Relaxed structures: ScBO3

Hydrostatic pressure was applied to ScBO3. The atoms and the lattice relaxed at each pressure.

ScBO3 (R-3c), at 1.5 GPa, relaxed in PBE (VASP):
{"group": "R-3c", "cell": {"a": 4.791, "c": 15.388}, "sites": [["B", "6a", 0, 0, 0.25], ["O", "18e", 0, 0.2894, 0.75], ["Sc", "6b", 0, 0, 0]]}

ScBO3 (R-3c), at 3 GPa, relaxed in PBE (VASP):
{"group": "R-3c", "cell": {"a": 4.782, "c": 15.312}, "sites": [["B", "6a", 0, 0, 0.25], ["O", "18e", 0, 0.2896, 0.25], ["Sc", "6b", 0, 0, 0]]}

ScBO3 (R-3c), at 6 GPa, relaxed in PBE (VASP):
{"group": "R-3c", "cell": {"a": 4.764, "c": 15.158}, "sites": [["B", "6a", 0, 0, 0.25], ["O", "18e", 0, 0.29, 0.25], ["Sc", "6b", 0, 0, 0]]}
